Relaxed structures: VPt

In VPt, a fraction x of the V atoms was replaced by Cr. Every composition used one cell of 8 atoms with 4 of these sites, and the atoms and the lattice relaxed.

V3CrPt4 (I4/mmm), spin-polarized, relaxed in LDA (our DFT code):
{"group": "I4/mmm", "cell": {"a": 5.283, "c": 7.65}, "sites": [["Cr", "2a", 0, 0, 0], ["Pt", "8f", 0.25, 0.25, 0.25], ["V", "2b", 0, 0, 0.5], ["V", "4c", 0, 0.5, 0]]}

V3CrPt4 (I4/mmm), spin-polarized, relaxed in r2SCAN (our DFT code) (doubtful):
{"group": "I4/mmm", "cell": {"a": 5.441, "c": 7.719}, "sites": [["Cr", "2a", 0, 0, 0], ["Pt", "8f", 0.25, 0.25, 0.25], ["V", "2b", 0, 0, 0.5], ["V", "4c", 0, 0.5, 0]]}

VCrPt2 (P4/mmm), spin-polarized, relaxed in PBEsol (VASP) (doubtful):
{"group": "P4/mmm", "cell": {"a": 3.77, "c": 3.831}, "sites": [["Cr", "1a", 0, 0, 0], ["Pt", "2e", 0, 0.5, 0.5], ["V", "1c", 0.5, 0.5, 0]]}

VCrPt2 (P4/mmm), spin-polarized, relaxed in LDA (our DFT code) (doubtful):
{"group": "P4/mmm", "cell": {"a": 3.731, "c": 3.807}, "sites": [["Cr", "1a", 0, 0, 0], ["Pt", "2e", 0, 0.5, 0.5], ["V", "1c", 0.5, 0.5, 0]]}

VCrPt2 (P4/mmm), spin-polarized, relaxed in r2SCAN (our DFT code) (doubtful):
{"group": "P4/mmm", "cell": {"a": 3.862, "c": 3.833}, "sites": [["Cr", "1a", 0, 0, 0], ["Pt", "2e", 0, 0.5, 0.5], ["V", "1c", 0.5, 0.5, 0]]}

CrPt (P4/mmm), spin-polarized, relaxed in LDA (our DFT code) (doubtful):
{"group": "P4/mmm", "cell": {"a": 2.606, "c": 3.788}, "sites": [["Cr", "1a", 0, 0, 0], ["Pt", "1d", 0.5, 0.5, 0.5]]}
